Relaxed structures: SnSe

In SnSe, one Sn atom in 16 was replaced by Ti, Fe or Zn. All runs used one cell of 32 atoms, in which the atoms and the lattice relaxed.

SnSe (Fm-3m), relaxed in AM05 (VASP):
{"group": "Fm-3m", "cell": {"a": 5.961}, "sites": [["Se", "4b", 0, 0, 0.5], ["Sn", "4a", 0, 0, 0]]}

SnSe (Fm-3m), relaxed in HISS (our DFT code):
{"group": "Fm-3m", "cell": {"a": 6.001}, "sites": [["Se", "4b", 0, 0, 0.5], ["Sn", "4a", 0, 0, 0]]}

Ti substituting for Sn in SnSe (Fm-3m), 1 in 16, spin-polarized, relaxed in r2SCAN (our DFT code):
{"group": "Im-3m", "cell": {"a": 11.976}, "sites": [["Se", "8c", 0.25, 0.25, 0.25], ["Se", "12d", 0, 0.25, 0.5], ["Se", "12e", 0, 0, 0.2331], ["Sn", "6b", 0, 0, 0.5], ["Sn", "24h", 0, 0.2485, 0.2485], ["Ti", "2a", 0, 0, 0]]}

Ti substituting for Sn in SnSe (Fm-3m), 1 in 16, spin-polarized, relaxed in PBEsol (our DFT code) (doubtful):
{"group": "Im-3m", "cell": {"a": 11.825}, "sites": [["Se", "8c", 0.25, 0.25, 0.25], ["Se", "12d", 0, 0.25, 0.5], ["Se", "12e", 0, 0, 0.2252], ["Sn", "6b", 0, 0, 0.5], ["Sn", "24h", 0, 0.2488, 0.2488], ["Ti", "2a", 0, 0, 0]]}

Ti substituting for Sn in SnSe (Fm-3m), 1 in 16, spin-polarized, relaxed in r2SCAN+rVV10 (our DFT code):
{"group": "Im-3m", "cell": {"a": 11.907}, "sites": [["Se", "8c", 0.25, 0.25, 0.25], ["Se", "12d", 0, 0.25, 0.5], ["Se", "12e", 0, 0, 0.2332], ["Sn", "6b", 0, 0, 0.5], ["Sn", "24h", 0, 0.2486, 0.2486], ["Ti", "2a", 0, 0, 0]]}

Fe substituting for Sn in SnSe (Fm-3m), 1 in 16, spin-polarized, relaxed in r2SCAN (our DFT code) (doubtful: the cells may differ in a second way, such as a distortion that only some of them made, so their differences needn't come from the stated change):
{"group": "R3m", "cell": {"a": 16.878, "c": 10.689}, "sites": [["Fe", "3a", 0, 0, 0.9559], ["Se", "3a", 0, 0, 0.5154], ["Se", "9b", 0.0007, 0.5003, 0.5166], ["Se", "9b", 0.0818, 0.1637, 0.1745], ["Se", "9b", 0.1546, 0.0773, 0.8579], ["Se", "18c", 0.0002, 0.2505, 0.5114], ["Sn", "9b", 0.005, 0.5025, 0.9837], ["Sn", "9b", 0.083, 0.1659, 0.658], ["Sn", "9b", 0.167, 0.0835, 0.3234], ["Sn", "18c", 0.0001, 0.2482, 0.9902]]}

Fe substituting for Sn in SnSe (Fm-3m), 1 in 16, spin-polarized, relaxed in PBEsol (our DFT code):
{"group": "R3m", "cell": {"a": 16.732, "c": 10.223}, "sites": [["Fe", "3a", 0, 0, 0.9851], ["Se", "3a", 0, 0, 0.501], ["Se", "9b", 0.0001, 0.5001, 0.5007], ["Se", "9b", 0.0786, 0.1573, 0.1574], ["Se", "9b", 0.149, 0.0745, 0.8519], ["Se", "18c", 0.0838, 0.4162, 0.167], ["Sn", "9b", 0.0069, 0.5034, 0.9895], ["Sn", "9b", 0.0824, 0.1647, 0.6683], ["Sn", "9b", 0.1662, 0.0831, 0.3298], ["Sn", "18c", 0.0854, 0.4181, 0.6629]]}

Fe substituting for Sn in SnSe (Fm-3m), 1 in 16, spin-polarized, relaxed in r2SCAN+rVV10 (our DFT code) (doubtful: the cells may differ in a second way, such as a distortion that only some of them made, so their differences needn't come from the stated change):
{"group": "R3m", "cell": {"a": 16.832, "c": 10.359}, "sites": [["Fe", "3a", 0, 0, 0.9772], ["Se", "3a", 0, 0, 0.508], ["Se", "9b", 0.0002, 0.5001, 0.5077], ["Se", "9b", 0.0804, 0.1608, 0.1647], ["Se", "9b", 0.1526, 0.0763, 0.8526], ["Se", "18c", 0.0843, 0.4159, 0.172], ["Sn", "9b", 0.0059, 0.5029, 0.9872], ["Sn", "9b", 0.0823, 0.1645, 0.6663], ["Sn", "9b", 0.1671, 0.0835, 0.3288], ["Sn", "18c", 0.0853, 0.4184, 0.6614]]}
